Crystal record: TiPtSiGe (Pmn21)

The starting structure is that of PtSi (Pnma), with 1/2 of the Si replaced by Ge and 1/2 of the Pt replaced by Ti in one ordered arrangement.

Method
VASP relaxed the cell in PBE, with PBE PAW potentials (Si, Ti_sv, Ge_d, Pt), a 500 eV cutoff, Gaussian smearing of 0.1 eV. A copy was also relaxed with the machine-learned potential PET-OMAD-S.

Computing times, on virtual CPUs of a shared server
Method | k-points | One run
PBE (VASP) | 11×7×6 | 3.8 min on 1 CPU
r2SCAN (VASP) | 11×7×6 | 6.2 min on 2 CPUs
PET-OMAD-S | n/a | under 1 s on 1 CPU
One run is the wall time to compute the 8-atom cell from scratch, at fixed geometry with those k-points, plus any analysis of its bands, orbitals and charges, which differs between methods.

The density of states is a broadened average over interpolated bands, and can be 20% or more from the value at the Fermi level itself.

Structure
The crystal is orthorhombic (Pmn21). Its primitive cell in fractional coordinates:
a, b, c = 3.659, 5.642, 6.311 Å; α, β, γ = 90°, 90°, 90°
Si 0.5 0.1046 0.9233
Si 0 0.8954 0.4233
Ti 0.5 0.2218 0.3186
Ti 0 0.7782 0.8186
Ge 0 0.4203 0.0767
Ge 0.5 0.5797 0.5767
Pt 0 0.2419 0.6814
Pt 0.5 0.7581 0.1814

Properties
Property | PBE | PET-OMAD-S
Formation energy (eV/atom) | −0.552 | −0.600
Volume per atom (Å³) | 16.29 | 15.72
Bulk modulus (GPa) | n/a | 144
Density of states at E_F (states/eV per atom) | 0.41 | n/a

It has no band gap in PBE, and the states at the Fermi level are mainly Ti d and Pt d.

Stability
At 0 K, PET-OMAD-S finds no imaginary vibration in a supercell of 64 atoms.